Relaxed structures: Ti4CoNi3Si4

Biaxial strain was applied to Ti4CoNi3Si4 in the (001) plane. Positive strain is tensile. Indices refer to the conventional cell of the ordered crystal (Pm). The atoms and the rest of the lattice relaxed, so that the only stress is the imposed one.

Ti4CoNi3Si4 (Pm), relaxed in LDA (CP2K):
{"group": "Pm", "cell": {"a": 6.038, "b": 3.586, "c": 6.861, "beta": 90.31}, "sites": [["Co", "1a", 0.1403, 0, 0.4385], ["Ni", "1a", 0.6415, 0, 0.0605], ["Ni", "1b", 0.3581, 0.5, 0.9384], ["Ni", "1b", 0.8559, 0.5, 0.5622], ["Si", "1a", 0.2678, 0, 0.1219], ["Si", "1a", 0.769, 0, 0.3797], ["Si", "1b", 0.2311, 0.5, 0.617], ["Si", "1b", 0.7336, 0.5, 0.8804], ["Ti", "1a", 0.0229, 0, 0.8157], ["Ti", "1a", 0.5216, 0, 0.6808], ["Ti", "1b", 0.4766, 0.5, 0.3194], ["Ti", "1b", 0.9816, 0.5, 0.1855]]}

Ti4CoNi3Si4 (Pm), -2% biaxial strain in the (001) plane, relaxed in PBE (VASP):
{"group": "Pm", "cell": {"a": 6.031, "b": 3.588, "c": 7.123, "beta": 90.22}, "sites": [["Co", "1a", 0.1441, 0, 0.4368], ["Ni", "1a", 0.6442, 0, 0.0624], ["Ni", "1b", 0.3552, 0.5, 0.9371], ["Ni", "1b", 0.8541, 0.5, 0.5634], ["Si", "1a", 0.2668, 0, 0.124], ["Si", "1a", 0.7692, 0, 0.3779], ["Si", "1b", 0.2318, 0.5, 0.6188], ["Si", "1b", 0.7336, 0.5, 0.878], ["Ti", "1a", 0.0273, 0, 0.8189], ["Ti", "1a", 0.526, 0, 0.678], ["Ti", "1b", 0.4718, 0.5, 0.3229], ["Ti", "1b", 0.9759, 0.5, 0.1818]]}

Ti4CoNi3Si4 (Pm), -2% biaxial strain in the (001) plane, relaxed in LDA (CP2K):
{"group": "Pm", "cell": {"a": 5.917, "b": 3.514, "c": 6.973, "beta": 90.25}, "sites": [["Co", "1a", 0.1436, 0, 0.4365], ["Ni", "1a", 0.6431, 0, 0.0621], ["Ni", "1b", 0.3565, 0.5, 0.9374], ["Ni", "1b", 0.8544, 0.5, 0.5635], ["Si", "1a", 0.2666, 0, 0.1228], ["Si", "1a", 0.7689, 0, 0.3788], ["Si", "1b", 0.2318, 0.5, 0.6186], ["Si", "1b", 0.7339, 0.5, 0.8788], ["Ti", "1a", 0.0272, 0, 0.8183], ["Ti", "1a", 0.526, 0, 0.6789], ["Ti", "1b", 0.4722, 0.5, 0.3222], ["Ti", "1b", 0.9758, 0.5, 0.1821]]}

Ti4CoNi3Si4 (Pm), -1% biaxial strain in the (001) plane, relaxed in PBE (VASP):
{"group": "Pm", "cell": {"a": 6.092, "b": 3.624, "c": 7.067, "beta": 90.25}, "sites": [["Co", "1a", 0.1426, 0, 0.4378], ["Ni", "1a", 0.6435, 0, 0.0616], ["Ni", "1b", 0.3558, 0.5, 0.9376], ["Ni", "1b", 0.8547, 0.5, 0.5627], ["Si", "1a", 0.2673, 0, 0.1236], ["Si", "1a", 0.7693, 0, 0.3784], ["Si", "1b", 0.2314, 0.5, 0.618], ["Si", "1b", 0.7334, 0.5, 0.8788], ["Ti", "1a", 0.0253, 0, 0.8176], ["Ti", "1a", 0.524, 0, 0.6789], ["Ti", "1b", 0.4741, 0.5, 0.3215], ["Ti", "1b", 0.9786, 0.5, 0.1834]]}

Ti4CoNi3Si4 (Pm), -1% biaxial strain in the (001) plane, relaxed in LDA (CP2K):
{"group": "Pm", "cell": {"a": 5.978, "b": 3.55, "c": 6.916, "beta": 90.28}, "sites": [["Co", "1a", 0.1419, 0, 0.4375], ["Ni", "1a", 0.6423, 0, 0.0613], ["Ni", "1b", 0.3574, 0.5, 0.9379], ["Ni", "1b", 0.8551, 0.5, 0.5628], ["Si", "1a", 0.2672, 0, 0.1224], ["Si", "1a", 0.769, 0, 0.3792], ["Si", "1b", 0.2315, 0.5, 0.6178], ["Si", "1b", 0.7338, 0.5, 0.8796], ["Ti", "1a", 0.0251, 0, 0.817], ["Ti", "1a", 0.5238, 0, 0.6799], ["Ti", "1b", 0.4744, 0.5, 0.3208], ["Ti", "1b", 0.9787, 0.5, 0.1838]]}

Ti4CoNi3Si4 (Pm), +1% biaxial strain in the (001) plane, relaxed in PBE (VASP):
{"group": "Pm", "cell": {"a": 6.215, "b": 3.698, "c": 6.962, "beta": 90.31}, "sites": [["Co", "1a", 0.1393, 0, 0.4396], ["Ni", "1a", 0.642, 0, 0.06], ["Ni", "1b", 0.3572, 0.5, 0.9385], ["Ni", "1b", 0.8562, 0.5, 0.5616], ["Si", "1a", 0.2684, 0, 0.1226], ["Si", "1a", 0.7694, 0, 0.3796], ["Si", "1b", 0.2308, 0.5, 0.6161], ["Si", "1b", 0.733, 0.5, 0.8806], ["Ti", "1a", 0.0214, 0, 0.815], ["Ti", "1a", 0.5197, 0, 0.6808], ["Ti", "1b", 0.4783, 0.5, 0.3188], ["Ti", "1b", 0.9843, 0.5, 0.1867]]}

Ti4CoNi3Si4 (Pm), +1% biaxial strain in the (001) plane, relaxed in LDA (CP2K):
{"group": "Pm", "cell": {"a": 6.099, "b": 3.622, "c": 6.809, "beta": 90.33}, "sites": [["Co", "1a", 0.1387, 0, 0.4392], ["Ni", "1a", 0.6406, 0, 0.0598], ["Ni", "1b", 0.3589, 0.5, 0.9388], ["Ni", "1b", 0.8568, 0.5, 0.5616], ["Si", "1a", 0.2684, 0, 0.1212], ["Si", "1a", 0.769, 0, 0.3804], ["Si", "1b", 0.2308, 0.5, 0.616], ["Si", "1b", 0.7334, 0.5, 0.8815], ["Ti", "1a", 0.0207, 0, 0.8144], ["Ti", "1a", 0.5193, 0, 0.6818], ["Ti", "1b", 0.4788, 0.5, 0.3181], ["Ti", "1b", 0.9846, 0.5, 0.1872]]}

Ti4CoNi3Si4 (Pm), +2% biaxial strain in the (001) plane, relaxed in PBE (VASP):
{"group": "Pm", "cell": {"a": 6.277, "b": 3.734, "c": 6.912, "beta": 90.32}, "sites": [["Co", "1a", 0.1378, 0, 0.4401], ["Ni", "1a", 0.6413, 0, 0.0595], ["Ni", "1b", 0.3577, 0.5, 0.9387], ["Ni", "1b", 0.8571, 0.5, 0.5613], ["Si", "1a", 0.2693, 0, 0.1218], ["Si", "1a", 0.7695, 0, 0.3804], ["Si", "1b", 0.2304, 0.5, 0.615], ["Si", "1b", 0.7327, 0.5, 0.8818], ["Ti", "1a", 0.0192, 0, 0.8138], ["Ti", "1a", 0.5173, 0, 0.6818], ["Ti", "1b", 0.4806, 0.5, 0.3175], ["Ti", "1b", 0.9873, 0.5, 0.1883]]}

Ti4CoNi3Si4 (Pm), +2% biaxial strain in the (001) plane, relaxed in LDA (CP2K):
{"group": "Pm", "cell": {"a": 6.159, "b": 3.658, "c": 6.758, "beta": 90.35}, "sites": [["Co", "1a", 0.137, 0, 0.4397], ["Ni", "1a", 0.6396, 0, 0.0592], ["Ni", "1b", 0.3597, 0.5, 0.9391], ["Ni", "1b", 0.8578, 0.5, 0.5612], ["Si", "1a", 0.2691, 0, 0.1204], ["Si", "1a", 0.769, 0, 0.3811], ["Si", "1b", 0.2305, 0.5, 0.6151], ["Si", "1b", 0.7331, 0.5, 0.8826], ["Ti", "1a", 0.0185, 0, 0.8131], ["Ti", "1a", 0.5169, 0, 0.6828], ["Ti", "1b", 0.481, 0.5, 0.3168], ["Ti", "1b", 0.9877, 0.5, 0.1889]]}

Ti4CoNi3Si4 (Pm), +2% biaxial strain in the (001) plane, other dimensions held, relaxed in PBE (VASP):
{"group": "Pm", "cell": {"a": 6.277, "b": 3.734, "c": 7.014, "beta": 90.28}, "sites": [["Co", "1a", 0.1386, 0, 0.4396], ["Ni", "1a", 0.6416, 0, 0.06], ["Ni", "1b", 0.3575, 0.5, 0.9384], ["Ni", "1b", 0.8568, 0.5, 0.5616], ["Si", "1a", 0.2687, 0, 0.1222], ["Si", "1a", 0.7695, 0, 0.3801], ["Si", "1b", 0.2306, 0.5, 0.6153], ["Si", "1b", 0.7328, 0.5, 0.8812], ["Ti", "1a", 0.0209, 0, 0.8143], ["Ti", "1a", 0.5191, 0, 0.6813], ["Ti", "1b", 0.4788, 0.5, 0.3181], ["Ti", "1b", 0.9851, 0.5, 0.1877]]}

Ti4CoNi3Si4 (Pm), +2% biaxial strain in the (001) plane, other dimensions held, relaxed in LDA (CP2K):
{"group": "Pm", "cell": {"a": 6.159, "b": 3.658, "c": 6.861, "beta": 90.32}, "sites": [["Co", "1a", 0.138, 0, 0.4391], ["Ni", "1a", 0.64, 0, 0.0597], ["Ni", "1b", 0.3594, 0.5, 0.9388], ["Ni", "1b", 0.8573, 0.5, 0.5617], ["Si", "1a", 0.2686, 0, 0.1206], ["Si", "1a", 0.7691, 0, 0.381], ["Si", "1b", 0.2307, 0.5, 0.6153], ["Si", "1b", 0.7333, 0.5, 0.8822], ["Ti", "1a", 0.0202, 0, 0.8135], ["Ti", "1a", 0.5187, 0, 0.6825], ["Ti", "1b", 0.4792, 0.5, 0.3173], ["Ti", "1b", 0.9855, 0.5, 0.1883]]}
